Relaxed structures: WSSe

One point defect at a time was put into WSSe: W-on-S antisite; Se vacancy; S-on-W antisite (next to 6 S). The perfect cell has 24 atoms. Its lattice was held, and the atoms relaxed.

WSSe (P-6m2), relaxed in rev-vdW-DF2 (VASP):
{"group": "P-6m2", "cell": {"a": 3.233, "c": 12.755}, "sites": [["S", "2h", "1/3", "2/3", 0.122], ["Se", "2i", "2/3", "1/3", 0.3657], ["W", "1d", "1/3", "2/3", 0.5], ["W", "1e", "2/3", "1/3", 0]]}

A neutral W-on-S antisite in WSSe (P-6m2), 24-atom cell, spin-polarized, relaxed in rev-vdW-DF2 (VASP):
{"group": "P3m1", "cell": {"a": 6.467, "c": 12.755}, "sites": [["S", "1a", 0, 0, 0.8822], ["S", "3d", 0.5007, 0.0014, 0.8827], ["S", "3d", 0.5025, 0.005, 0.1271], ["Se", "1c", "2/3", "1/3", 0.3579], ["Se", "1c", "2/3", "1/3", 0.6277], ["Se", "3d", 0.1654, 0.3307, 0.3578], ["Se", "3d", 0.1672, 0.3344, 0.6276], ["W", "1a", 0, 0, 0.1552], ["W", "1a", 0, 0, 0.4941], ["W", "1c", "2/3", "1/3", 0.0039], ["W", "3d", 0.1636, 0.3272, 0.0054], ["W", "3d", 0.5007, 0.0013, 0.4924]]}

A neutral Se vacancy in WSSe (P-6m2), 24-atom cell, relaxed in rev-vdW-DF2 (VASP):
{"group": "P3m1", "cell": {"a": 6.467, "c": 12.755}, "sites": [["S", "1c", "2/3", "1/3", 0.1232], ["S", "1c", "2/3", "1/3", 0.8791], ["S", "3d", 0.1664, 0.3329, 0.8791], ["S", "3d", 0.167, 0.334, 0.1231], ["Se", "1b", "1/3", "2/3", 0.64], ["Se", "3d", 0.3274, 0.1637, 0.6302], ["Se", "3d", 0.3335, 0.1668, 0.3656], ["W", "1b", "1/3", "2/3", 0.0008], ["W", "1c", "2/3", "1/3", 0.4982], ["W", "3d", 0.1757, 0.3514, 0.4994], ["W", "3d", 0.3333, 0.1667, 0.0012]]}

A neutral S-on-W antisite (next to 6 S) in WSSe (P-6m2), 24-atom cell, relaxed in rev-vdW-DF2 (VASP):
{"group": "Amm2", "cell": {"a": 12.755, "b": 6.467, "c": 11.201}, "sites": [["S", "2b", 0.5, 0, 0.9022], ["S", "4c", 0.3787, 0, 0.663], ["S", "4c", 0.3791, 0, 0.1654], ["S", "8f", 0.3769, 0.2389, 0.4156], ["Se", "4c", 0.1343, 0, 0.3319], ["Se", "4c", 0.1344, 0, 0.8316], ["Se", "8f", 0.1345, 0.25, 0.5818], ["W", "2a", 0, 0, 0.1649], ["W", "2a", 0, 0, 0.6649], ["W", "2b", 0.5, 0, 0.3319], ["W", "4d", 0, 0.2498, 0.9152], ["W", "4e", 0.5, 0.2389, 0.5825]]}
